Relaxed structures: MnRh2O4

One point defect at a time was put into MnRh2O4: Mn vacancy; Rh-on-Mn antisite; Rh vacancy. The perfect cell has 28 atoms. Its lattice was held, and the atoms relaxed.

MnRh2O4 (Fd-3m), spin-polarized, relaxed in r2SCAN (VASP):
{"group": "Fd-3m", "origin": 2, "cell": {"a": 8.617}, "sites": [["Mn", "8b", 0.125, 0.125, 0.625], ["O", "32e", 0.0118, 0.0118, 0.2382], ["Rh", "16c", 0, 0, 0]]}

A neutral Mn vacancy in MnRh2O4 (Fd-3m), 28-atom cell, spin-polarized, relaxed in r2SCAN (VASP):
{"group": "P-4m2", "cell": {"a": 6.093, "c": 8.617}, "sites": [["Mn", "1c", 0.5, 0.5, 0.5], ["Mn", "2g", 0, 0.5, 0.2446], ["O", "4j", 0, 0.2249, 0.3829], ["O", "4j", 0, 0.2915, 0.8515], ["O", "4k", 0.2272, 0.5, 0.6326], ["O", "4k", 0.271, 0.5, 0.1099], ["Rh", "4j", 0, 0.2501, 0.624], ["Rh", "4k", 0.2496, 0.5, 0.873]]}

A neutral Rh-on-Mn antisite in MnRh2O4 (Fd-3m), 28-atom cell, spin-polarized, relaxed in r2SCAN (VASP):
{"group": "P-4m2", "cell": {"a": 6.093, "c": 8.617}, "sites": [["Mn", "1c", 0.5, 0.5, 0.5], ["Mn", "2g", 0, 0.5, 0.2483], ["O", "4j", 0, 0.2262, 0.3856], ["O", "4j", 0, 0.2805, 0.8585], ["O", "4k", 0.2269, 0.5, 0.6353], ["O", "4k", 0.2731, 0.5, 0.1122], ["Rh", "1a", 0, 0, 0], ["Rh", "4j", 0, 0.2503, 0.624], ["Rh", "4k", 0.2502, 0.5, 0.874]]}

A neutral Rh-on-Mn antisite in MnRh2O4 (Fd-3m), 28-atom cell, spin-polarized, relaxed in PBEsol (VASP):
{"group": "P-4m2", "cell": {"a": 6.039, "c": 8.54}, "sites": [["Mn", "1c", 0.5, 0.5, 0.5], ["Mn", "2g", 0, 0.5, 0.2466], ["O", "4j", 0, 0.2278, 0.3846], ["O", "4j", 0, 0.2794, 0.8588], ["O", "4k", 0.228, 0.5, 0.6345], ["O", "4k", 0.2719, 0.5, 0.1126], ["Rh", "1a", 0, 0, 0], ["Rh", "4j", 0, 0.2502, 0.624], ["Rh", "4k", 0.25, 0.5, 0.8738]]}

A neutral Rh vacancy in MnRh2O4 (Fd-3m), 28-atom cell, spin-polarized, relaxed in r2SCAN (VASP):
27
Lattice="0 -4.3086 -4.3086 0 -4.3086 4.3086 -8.6172 0 0" pbc="T T T"
Rh -3.255 -3.248 -3.234
O -3.152 -3.148 -1.161
Rh -7.517 -5.388 -1.094
Rh -1.077 -3.231 -1.078
Rh -3.255 -1.075 -1.061
O -5.549 -5.524 -1.017
O -0.975 -5.284 -0.974
O -7.618 -3.315 -0.994
Mn -4.425 -4.321 0.012
Mn -8.597 -0.037 0.037
O -5.223 -7.483 0.941
O -3.114 -0.906 0.906
O -7.626 -5.29 0.982
O -0.975 -3.334 0.975
Rh -1.078 -5.385 1.077
Rh -7.517 -3.215 1.08
O -1.179 -7.436 1.178
O -3.146 -5.481 1.172
O -5.549 -3.291 1.215
O -7.656 -1.248 1.248
Mn -6.346 -6.45 2.141
Mn -2.175 -2.118 2.118
O -1.179 -5.487 3.127
O -7.445 -3.143 3.143
O -5.223 -5.249 3.174
Rh -5.386 -3.232 3.232
O -3.327 -3.32 3.32
